PbSi6C3Ge4 (Imm2)

This crystal was derived from SnSi6C3Ge4 (Imm2; itself made from SiGe by substitution) by replacing Sn by Pb.

How was it computed?
VASP relaxed the cell in r2SCAN, with PBE PAW potentials (C, Si, Ge_d, Pb_d), a 520 eV cutoff, Gaussian smearing of 0.1 eV. A copy was also relaxed with PBEsol (VASP) and the machine-learned potential PET-OMAD-S.

Computing times, on virtual CPUs of a shared Intel Xeon server
Method | k-points | One run
r2SCAN (VASP) | 9×9×9 | 3.8 min on 16 CPUs
PBEsol (VASP) | 9×9×9 | 2.5 min on 12 CPUs
mTASK (VASP) | 9×9×9 | 30 min on 8 CPUs
PET-OMAD-S | n/a | under 1 s on 1 CPU
One run is the wall time to compute the 14-atom cell from scratch, at fixed geometry with those k-points, plus any analysis of its bands, orbitals and charges, which differs between methods.

The cell's proportions changed by 32% as it relaxed. A machine-learned potential finds that this structure, once disturbed, distorts and gains at least 13 meV per atom. The formation energy's elemental references include diamond-cubic C. The density of states is a broadened average over interpolated bands, and can be 20% or more from the value at the Fermi level itself.

Where are the atoms?
data_PbSi6C3Ge4
_symmetry_space_group_name_H-M 'Imm2'
_symmetry_Int_Tables_number 44
_cell_length_a 3.289
_cell_length_b 3.548
_cell_length_c 42.81
_cell_angle_alpha 90
_cell_angle_beta 90
_cell_angle_gamma 90
loop_
_atom_site_label
_atom_site_fract_x
_atom_site_fract_y
_atom_site_fract_z
C1 0 0.5 0.0154
C2 0.5 0 0.2793
C3 0 0.5 0.4694
Si1 0 0 0.9932
Si2 0 0 0.5402
Si3 0 0 0.1156
Si4 0 0 0.2995
Si5 0 0 0.8746
Si6 0 0 0.4469
Ge1 0.5 0 0.0756
Ge2 0 0.5 0.1545
Ge3 0 0.5 0.3368
Ge4 0.5 0 0.4086
Pb1 0 0 0.7405

What does the calculation predict?
Property | r2SCAN | PBEsol | PET-OMAD-S
Formation energy (eV/atom) | 0.348 | 0.340 | 0.323
Volume per atom (Å³) | 17.84 | 17.41 | 17.41
Density of states within 0.4 eV of E_F (states/eV per atom) | 0.18 | 0.25 | n/a

It has no band gap in r2SCAN, and the states at the Fermi level are mainly Ge p and Si p.

What is known of its stability?
At 0 K, PET-OMAD-S finds a vibration that is very soft or unstable. In r2SCAN it is unstable against its elements.